Relaxed structures: Ag8Ga

In Ag8Ga, every Ga atom was replaced by Si, Cd or Pb. Each began in the structure of Ag8Ga, and the atoms and the lattice relaxed within its symmetry.

Ag8Si (I4/mmm), relaxed in PBEsol (VASP):
{"group": "I4/mmm", "cell": {"a": 8.548, "c": 4.032}, "sites": [["Ag", "8h", 0.164, 0.164, 0.5], ["Ag", "8i", 0, 0.3308, 0], ["Si", "2a", 0, 0, 0]]}

Ag8Pb (I4/mmm), held on the lattice of Ag8Ga, relaxed in r2SCAN (VASP):
{"group": "I4/mmm", "cell": {"a": 8.62, "c": 4.155}, "sites": [["Ag", "8h", 0.1719, 0.1719, 0.5], ["Ag", "8i", 0, 0.3385, 0], ["Pb", "2a", 0, 0, 0]]}

Ag8Pb (I4/mmm), held on the lattice of Ag8Ga, relaxed in PBEsol (VASP):
{"group": "I4/mmm", "cell": {"a": 8.524, "c": 4.093}, "sites": [["Ag", "8h", 0.1716, 0.1716, 0.5], ["Ag", "8i", 0, 0.3382, 0], ["Pb", "2a", 0, 0, 0]]}
